Relaxed structures: CsPt2S3

In CsPt2S3, every S atom was replaced by Se or Te. Each began in the structure of CsPt2S3, and the atoms and the lattice relaxed within its symmetry.

CsPt2S3 (R-3m), relaxed in LAK (VASP):
{"group": "R-3m", "cell": {"a": 7.189, "c": 21.472}, "sites": [["Cs", "6c", 0, 0, 0.3078], ["Pt", "3b", 0, 0, 0.5], ["Pt", "9d", 0, 0.5, 0.5], ["S", "18h", 0.0082, 0.5041, 0.7789]]}

CsPt2S3 (R-3m), relaxed in BLYP (SIESTA):
{"group": "R-3m", "cell": {"a": 7.333, "c": 21.717}, "sites": [["Cs", "6c", 0, 0, 0.3051], ["Pt", "3b", 0, 0, 0.5], ["Pt", "9d", 0, 0.5, 0.5], ["S", "18h", 0.0087, 0.5044, 0.7787]]}

CsPt2Se3 (R-3m), relaxed in LAK (VASP):
{"group": "R-3m", "cell": {"a": 7.552, "c": 21.752}, "sites": [["Cs", "6c", 0, 0, 0.3028], ["Pt", "3b", 0, 0, 0.5], ["Pt", "9d", 0, 0.5, 0.5], ["Se", "18h", 0.0087, 0.5044, 0.7765]]}

CsPt2Se3 (R-3m), relaxed in BLYP (SIESTA):
{"group": "R-3m", "cell": {"a": 7.695, "c": 21.802}, "sites": [["Cs", "6c", 0, 0, 0.2997], ["Pt", "3b", 0, 0, 0.5], ["Pt", "9d", 0, 0.5, 0.5], ["Se", "18h", 0.0091, 0.5046, 0.7749]]}

CsPt2Te3 (R-3m), relaxed in PBEsol (GPAW):
{"group": "R-3m", "cell": {"a": 7.964, "c": 21.254}, "sites": [["Cs", "6c", 0, 0, 0.2934], ["Pt", "3b", 0, 0, 0.5], ["Pt", "9d", 0, 0.5, 0.5], ["Te", "18h", 0.0093, 0.5046, 0.773]]}

CsPt2Te3 (R-3m), relaxed in LAK (VASP):
{"group": "R-3m", "cell": {"a": 8.138, "c": 22.097}, "sites": [["Cs", "6c", 0, 0, 0.2954], ["Pt", "3b", 0, 0, 0.5], ["Pt", "9d", 0, 0.5, 0.5], ["Te", "18h", 0.0098, 0.5049, 0.7746]]}

CsPt2Te3 (R-3m), relaxed in BLYP (SIESTA):
{"group": "R-3m", "cell": {"a": 8.272, "c": 22.137}, "sites": [["Cs", "6c", 0, 0, 0.2919], ["Pt", "3b", 0, 0, 0.5], ["Pt", "9d", 0, 0.5, 0.5], ["Te", "18h", 0.01, 0.505, 0.7726]]}

CsPt2Se3 (R-3m), held on the lattice of CsPt2S3, relaxed in r2SCAN (VASP):
{"group": "R-3m", "cell": {"a": 7.113, "c": 21.377}, "sites": [["Cs", "6c", 0, 0, 0.3002], ["Pt", "3b", 0, 0, 0.5], ["Pt", "9d", 0, 0.5, 0.5], ["Se", "18h", 0.0067, 0.5034, 0.7705]]}

CsPt2Se3 (R-3m), held on the lattice of CsPt2S3, relaxed in PBEsol (GPAW):
{"group": "R-3m", "cell": {"a": 7.097, "c": 20.865}, "sites": [["Cs", "6c", 0, 0, 0.3001], ["Pt", "3b", 0, 0, 0.5], ["Pt", "9d", 0, 0.5, 0.5], ["Se", "18h", 0.007, 0.5035, 0.7696]]}

CsPt2Se3 (R-3m), held on the lattice of CsPt2S3, relaxed in LAK (VASP):
{"group": "R-3m", "cell": {"a": 7.189, "c": 21.471}, "sites": [["Cs", "6c", 0, 0, 0.3018], ["Pt", "3b", 0, 0, 0.5], ["Pt", "9d", 0, 0.5, 0.5], ["Se", "18h", 0.0068, 0.5034, 0.7709]]}

CsPt2Se3 (R-3m), held on the lattice of CsPt2S3, relaxed in BLYP (SIESTA):
{"group": "R-3m", "cell": {"a": 7.333, "c": 21.718}, "sites": [["Cs", "6c", 0, 0, 0.2992], ["Pt", "3b", 0, 0, 0.5], ["Pt", "9d", 0, 0.5, 0.5], ["Se", "18h", 0.007, 0.5035, 0.7698]]}
